Computed properties of MnGaSn (P4/nmm)

The starting structure is that of MnAlGe (P4/nmm), with Ge replaced by Sn and Al replaced by Ga.

Method
Structure relaxed by LDA in the program GPAW. Relaxed separately: the machine-learned potential MACE-MPA-0.

Computing times, on virtual CPUs of a shared server
Method | k-points | One run
LDA (GPAW) | 9×9×6 | 1.7 min on 8 CPUs
MACE-MPA-0 | n/a | under 1 s on 1 CPU
One run is the wall time to compute the 6-atom cell from scratch, at fixed geometry with those k-points, plus any analysis of its bands, orbitals and charges, which differs between methods.

The density of states is a broadened average over interpolated bands, and can be 20% or more from the value at the Fermi level itself. The formation energy's elemental references include antiferromagnetic fcc Mn. Bulk MnGaSn was computed with parallel spins. At its relaxed geometry under LDA, one antiparallel start ends about 150 meV per magnetic atom higher, and no other order was tried.

Structure
The crystal is tetragonal (P4/nmm). Its primitive cell in POSCAR format:
MnGaSn
1.0
4.0357 0 0
0 4.0357 0
0 0 5.9628
Mn Ga Sn
2 2 2
Direct
0.5 0.5 0
0 0 0
0 0.5 0.7463
0.5 0 0.2537
0.5 0 0.7032
0 0.5 0.2968

Properties
Property | Method and value
Formation energy (eV/atom) | LDA gives −0.018, MACE-MPA-0 gives −0.068
Spin moment per atom (μB) | LDA gives 0.53
Volume per atom (Å³) | LDA gives 16.19, MACE-MPA-0 gives 18.08
Bulk modulus (GPa) | MACE-MPA-0 gives 57
Density of states at E_F (states/eV per atom) | LDA gives 0.74

It has no band gap in LDA, and the states at the Fermi level are mainly Mn d. Local-orbital PBEsol in the program CP2K disagrees on the spin moment per atom, giving 0.71 μB.

Stability
At 0 K, MACE-MPA-0 finds no imaginary vibration in a supercell of 48 atoms.